Trigonal MoRu3Si2C2 from first principles

MoRu3Si2C2 was built from MoAl3Si2C2 (R-3m; itself made from WTi3C4 by substitution) by replacing Al by Ru.

We optimised the atoms and lattice with plane-wave PBEsol in Quantum ESPRESSO, keeping the symmetry. For comparison we relaxed it with the machine-learned potential PET-OMAD-S.

Computing times, on virtual CPUs of a shared server
Method | k-points | One run
PBEsol (Quantum ESPRESSO) | 15×15×15 | 4.5 min on 16 CPUs
LAK (VASP) | 15×15×15 | not given
PET-OMAD-S | n/a | under 1 s on 1 CPU
One run is the wall time to compute the 8-atom cell from scratch, at fixed geometry with those k-points, plus any analysis of its bands, orbitals and charges, which differs between methods.

A machine-learned potential finds that this structure, once disturbed, distorts and gains at least 178 meV per atom. The density of states is a broadened average over interpolated bands, and can be 20% or more from the value at the Fermi level itself. The formation energy's elemental references include diamond-cubic C.

Trigonal, R-3m (No. 166, hexagonal axes), with a = 2.846 Å, c = 39.932 Å
C 6c (0, 0, 0.1316)
Ru 6c (0, 0, 0.2327), 3b (0, 0, 1/2)
Si 6c (0, 0, 0.3843)
Mo 3a (0, 0, 0)

Formation energy (eV/atom): PBEsol gives 0.209, PET-OMAD-S gives 0.183
Volume per atom (Å³): PBEsol gives 11.67, PET-OMAD-S gives 11.66
Bulk modulus (GPa): PET-OMAD-S gives 254
Density of states at E_F (states/eV per atom): PBEsol gives 0.70

It has no band gap in PBEsol, and the states at the Fermi level are mainly Ru d and Mo d.

At 0 K, PET-OMAD-S finds it unstable, with imaginary vibration at the zone centre (down to 130i cm⁻¹). In PBEsol it is unstable against its elements.